Tetragonal ZrPd5Ga from first principles

The starting structure is a calculated one from the Alexandria database (agm005803970).

How was it computed?
We optimised the atoms and lattice with plane-wave r2SCAN in our DFT code, keeping the symmetry. For comparison we relaxed it with the hybrid HSE06 (our DFT code), PBEsol (our DFT code) and the machine-learned potential PET-OMat-S.

Computing times, on virtual CPUs of a shared AMD EPYC server
Method | k-points | One run
r2SCAN (our DFT code) | 9×9×5 | 55 s on 1 CPU
r2SCAN (VASP) | 9×9×5 | not given
PBEsol (our DFT code) | 9×9×5 | 33 s on 1 CPU
rMS-RPBEl (VASP) | 9×9×5 | not given
r2SCAN+SOC (our DFT code) | 9×9×5 | 89 s on 1 CPU
HSE06 (our DFT code) | 7×7×4 | 38 s on 4 CPUs
HISS (our DFT code) | 7×7×4 | 52 s on 4 CPUs
PET-OMat-S | n/a | under 1 s on 1 CPU
One run is the wall time to compute the 7-atom cell from scratch, at fixed geometry with those k-points, plus any analysis of its bands, orbitals and charges, which differs between methods.

HSE06 tends to make a metal's bands too wide and its moments too large, so a GGA is often nearer to measurement. The density of states is a broadened average over interpolated bands, and can be 20% or more from the value at the Fermi level itself. The k-mesh alone can make changes of about 3% in the density of states, so its trend here is hardly resolved.

What does the calculation predict?
Property | r2SCAN | HSE06 | PBEsol | PET-OMat-S
Formation energy (eV/atom) | −0.759 | −0.919 | −0.740 | −0.719
Volume per atom (Å³) | 16.10 | 16.07 | 15.78 | 16.51
Bulk modulus (GPa) | n/a | 163 | 175 | 147
Density of states at E_F (states/eV per atom) | 0.16 | 0.14 | 0.18 | n/a
Shear modulus (GPa) | n/a | 65 | 74 | 61
Debye temperature from elasticity (K) | n/a | 332 | 353 | 325
Highest phonon at Γ (cm⁻¹) | n/a | 245 | 252 | 237

It has no band gap in r2SCAN. It has none in HSE06 or HISS either.

What is known of its stability?
At 0 K, PBEsol finds no imaginary vibration at the zone centre.

Where are the atoms?
The crystal is tetragonal (P4/mmm). Its primitive cell in POSCAR format:
ZrPd5Ga
1.0
0 2.8416 -2.8416
0 2.8416 2.8416
6.9769 0 0
Ga Zr Pd
1 1 5
Direct
0.5 0.5 0.5
0 0 0
0.5 0.5 0
0 0.5 0.2827
0 0.5 0.7173
0.5 0 0.2827
0.5 0 0.7173